Relaxed structures: Sn2Ge3

One point defect at a time was put into Sn2Ge3: Sn-on-Ge antisite (site 2 of 6); Ge-on-Sn antisite (site 1 of 4); Sn vacancy (site 4 of 4). The perfect cell has 30 atoms. Its lattice was held, and the atoms relaxed.

Sn2Ge3 (Cm), relaxed in r2SCAN+D3(BJ):
{"group": "Cm", "cell": {"a": 7.367, "b": 4.259, "c": 17.554, "beta": 98.1}, "sites": [["Ge", "2a", 0.048, 0.5, 0.6438], ["Ge", "2a", 0.095, 0.5, 0.7849], ["Ge", "2a", 0.1535, 0, 0.4605], ["Ge", "2a", 0.2005, 0, 0.6016], ["Ge", "2a", 0.2524, 0.5, 0.2566], ["Ge", "2a", 0.3509, 0, 0.0526], ["Sn", "2a", 0.3026, 0.5, 0.4082], ["Sn", "2a", 0.4014, 0, 0.2044], ["Sn", "2a", 0.446, 0.5, 0.8374], ["Sn", "2a", 0.4999, 0.5, 0]]}

A neutral Sn-on-Ge antisite (site 2 of 6) in Sn2Ge3 (Cm), 30-atom cell, relaxed in r2SCAN:
30
Lattice="-6.4092 -3.7004 -0.0013 0.0046 -7.4086 -0.0006 2.139 1.2349 17.4377" pbc="T T T"
Sn -4.261 -7.411 0.025
Sn -2.135 -3.693 0.026
Sn -0.01 -0.006 0.018
Sn -0.006 -0.003 2.84
Sn -4.262 -7.409 2.852
Sn -2.134 -3.695 2.852
Ge -4.275 -4.934 3.74
Ge 0.003 -4.944 3.741
Ge -2.132 -1.231 3.76
Ge -4.276 -4.933 6.194
Ge 0.004 -4.945 6.194
Ge -2.13 -1.23 6.207
Ge -2.145 -6.164 6.921
Ge -4.261 -2.46 6.921
Ge 0.003 -2.484 6.922
Ge -2.148 -6.161 9.373
Ge -4.256 -2.457 9.372
Ge 0.004 -2.488 9.373
Sn 0 0 10.187
Sn -4.268 -7.406 10.309
Sn -2.134 -3.702 10.309
Ge -4.266 -7.405 12.957
Ge -2.133 -3.7 12.958
Sn 0.003 0.002 12.961
Sn -4.171 -4.994 13.925
Sn 0.004 -4.823 13.926
Sn -2.233 -1.289 13.927
Ge -4.253 -4.945 16.557
Ge 0.005 -4.919 16.557
Ge -2.148 -1.24 16.558

A neutral Sn-on-Ge antisite (site 2 of 6) in Sn2Ge3 (Cm), 30-atom cell, relaxed in PBEsol:
30
Lattice="-6.3987 -3.6943 0.0001 0.0031 -7.3939 0 2.1328 1.2314 17.4124" pbc="T T T"
Sn -4.255 -7.397 0.03
Sn -2.132 -3.686 0.03
Sn -0.01 -0.006 0.02
Sn -4.257 -7.396 2.847
Sn -2.132 -3.688 2.847
Sn -0.007 -0.004 2.832
Ge -4.27 -4.925 3.733
Ge 0.001 -4.935 3.733
Ge -2.129 -1.229 3.754
Ge -4.271 -4.924 6.188
Ge 0.002 -4.936 6.188
Ge -2.126 -1.228 6.203
Ge -2.144 -6.152 6.906
Ge -4.256 -2.457 6.906
Ge 0.002 -2.48 6.906
Ge -2.148 -6.149 9.359
Ge -4.25 -2.454 9.359
Ge 0.003 -2.485 9.359
Sn -0.001 -0.001 10.172
Sn -4.263 -7.393 10.296
Sn -2.133 -3.695 10.296
Ge -4.263 -7.393 12.938
Ge -2.132 -3.695 12.938
Sn 0.001 0.001 12.941
Sn -4.166 -4.986 13.91
Sn 0 -4.815 13.91
Sn -2.231 -1.288 13.912
Ge -4.249 -4.938 16.537
Ge 0.001 -4.911 16.537
Ge -2.146 -1.239 16.538

A neutral Ge-on-Sn antisite (site 1 of 4) in Sn2Ge3 (Cm), 30-atom cell, relaxed in r2SCAN:
30
Lattice="-6.4092 -3.7004 -0.0013 0.0046 -7.4086 -0.0006 2.139 1.2349 17.4377" pbc="T T T"
Sn -4.271 -7.406 -0.001
Sn -2.135 -3.704 0
Sn 0 0 2.708
Sn -4.269 -7.404 2.832
Sn -2.133 -3.703 2.832
Ge 0.004 -4.96 3.715
Ge -4.289 -4.925 3.714
Ge -2.12 -1.224 3.714
Ge 0.005 -4.953 6.186
Ge -4.282 -4.928 6.186
Ge -2.125 -1.227 6.186
Ge -2.138 -6.169 6.93
Ge -4.267 -2.464 6.942
Ge 0.002 -2.475 6.93
Ge -2.135 -6.169 9.398
Ge -4.267 -2.464 9.417
Ge 0.004 -2.473 9.399
Sn -4.269 -7.398 10.33
Sn -2.128 -3.706 10.331
Sn -0.005 -0.003 10.32
Ge -4.267 -7.39 12.987
Ge -2.12 -3.708 12.988
Ge -0.009 -0.005 12.98
Sn 0.024 -4.951 13.909
Sn -4.271 -4.913 13.908
Sn -2.152 -1.243 13.909
Ge 0.109 -4.998 16.574
Ge -4.269 -4.815 16.573
Ge -2.236 -1.291 16.575
Ge -4.271 -2.466 17.426

A neutral Ge-on-Sn antisite (site 1 of 4) in Sn2Ge3 (Cm), 30-atom cell, relaxed in PBEsol:
30
Lattice="-6.3987 -3.6943 0.0001 0.0031 -7.3939 0 2.1328 1.2314 17.4124" pbc="T T T"
Sn -4.265 -7.392 0
Sn -2.132 -3.697 0
Sn 0 0 2.699
Sn -4.264 -7.391 2.825
Sn -2.13 -3.697 2.825
Ge 0.003 -4.951 3.708
Ge -4.284 -4.916 3.708
Ge -2.117 -1.222 3.707
Ge -4.276 -4.919 6.18
Ge 0.004 -4.943 6.18
Ge -2.122 -1.225 6.18
Ge -2.137 -6.158 6.914
Ge -4.261 -2.46 6.928
Ge 0 -2.472 6.914
Ge -2.134 -6.158 9.384
Ge -4.261 -2.46 9.404
Ge 0.002 -2.469 9.384
Sn -4.264 -7.385 10.32
Sn -2.125 -3.7 10.32
Sn -0.007 -0.004 10.307
Ge -4.263 -7.377 12.972
Ge -2.119 -3.703 12.972
Ge -0.013 -0.007 12.962
Sn -4.267 -4.905 13.894
Sn 0.02 -4.943 13.894
Sn -2.151 -1.242 13.895
Ge 0.105 -4.989 16.553
Ge -4.265 -4.808 16.553
Ge -2.234 -1.29 16.555
Ge 2.132 1.231 17.404

A neutral Sn vacancy (site 4 of 4) in Sn2Ge3 (Cm), 30-atom cell, relaxed in r2SCAN:
29
Lattice="-6.4092 -3.7004 -0.0013 0.0046 -7.4086 -0.0006 2.139 1.2349 17.4377" pbc="T T T"
Sn -4.271 -7.406 0.093
Sn -2.135 -3.704 0.093
Sn -0.001 -0.001 0.144
Sn -4.271 -7.403 2.948
Sn -2.133 -3.705 2.949
Ge 0.007 -5.298 3.607
Ge -4.58 -4.753 3.607
Ge -1.829 -1.056 3.604
Ge 0.005 -4.97 6.091
Ge -4.297 -4.919 6.09
Ge -2.107 -1.216 6.088
Ge -2.126 -6.175 6.886
Ge -4.276 -2.469 6.891
Ge 0.003 -2.462 6.887
Ge -2.143 -6.165 9.368
Ge -4.258 -2.459 9.378
Ge 0.003 -2.482 9.369
Sn -4.268 -7.401 10.326
Sn -2.13 -3.704 10.326
Sn -0.003 -0.001 10.292
Ge -4.268 -7.398 12.997
Ge -2.127 -3.705 12.998
Ge -0.006 -0.004 12.977
Sn 0.021 -4.953 13.929
Sn -4.274 -4.914 13.929
Sn -2.149 -1.241 13.931
Ge -4.27 -4.931 16.608
Ge 0.009 -4.941 16.609
Ge -2.137 -1.234 16.611

A neutral Sn vacancy (site 4 of 4) in Sn2Ge3 (Cm), 30-atom cell, relaxed in PBEsol:
29
Lattice="-6.3987 -3.6943 0.0001 0.0031 -7.3939 0 2.1328 1.2314 17.4124" pbc="T T T"
Sn -4.266 -7.392 0.09
Sn -2.133 -3.698 0.09
Sn -0.004 -0.002 0.57
Sn -4.262 -7.394 2.951
Sn -2.132 -3.694 2.951
Ge 0.003 -5.378 3.507
Ge -4.653 -4.702 3.507
Ge -1.73 -0.999 3.496
Ge 0.004 -4.965 6.013
Ge -4.295 -4.908 6.013
Ge -2.102 -1.214 6.004
Ge -2.13 -6.162 6.818
Ge -4.266 -2.463 6.83
Ge 0 -2.463 6.818
Ge -2.146 -6.152 9.314
Ge -4.249 -2.453 9.333
Ge 0.001 -2.482 9.314
Sn -4.264 -7.384 10.314
Sn -2.125 -3.7 10.314
Sn -0.007 -0.004 10.269
Ge -4.264 -7.373 12.995
Ge -2.116 -3.706 12.995
Ge -0.019 -0.011 12.967
Sn 0.029 -4.952 13.961
Sn -4.271 -4.893 13.961
Sn -2.157 -1.245 13.962
Ge 0.084 -4.98 16.645
Ge -4.268 -4.831 16.645
Ge -2.22 -1.281 16.649

A neutral Sn vacancy (site 4 of 4) in Sn2Ge3 (Cm), 30-atom cell, relaxed in r2SCAN+D3(BJ):
29
Lattice="-6.38 -3.6835 -0.0038 0.004 -7.3739 -0.0019 2.1343 1.2323 17.3798" pbc="T T T"
Sn -4.253 -7.373 0.075
Sn -2.128 -3.687 0.077
Sn -0.005 -0.003 0.268
Sn -4.248 -7.367 2.918
Sn -2.12 -3.686 2.92
Ge 0.01 -5.29 3.575
Ge -4.572 -4.72 3.573
Ge -1.797 -1.037 3.567
Ge -4.277 -4.893 6.054
Ge 0.008 -4.948 6.056
Ge -2.091 -1.207 6.051
Ge -2.115 -6.144 6.853
Ge -4.252 -2.455 6.859
Ge 0.006 -2.45 6.855
Ge -2.132 -6.134 9.329
Ge 0.006 -2.47 9.331
Ge -4.235 -2.445 9.341
Sn -4.246 -7.364 10.292
Sn -2.116 -3.686 10.294
Sn 0 0 10.259
Ge -0.007 -0.004 12.935
Ge -4.247 -7.358 12.954
Ge -2.112 -3.689 12.956
Sn -4.253 -4.886 13.892
Sn 0.026 -4.931 13.894
Sn -2.141 -1.236 13.896
Ge -4.246 -4.882 16.561
Ge 0.033 -4.927 16.563
Ge -2.148 -1.24 16.566
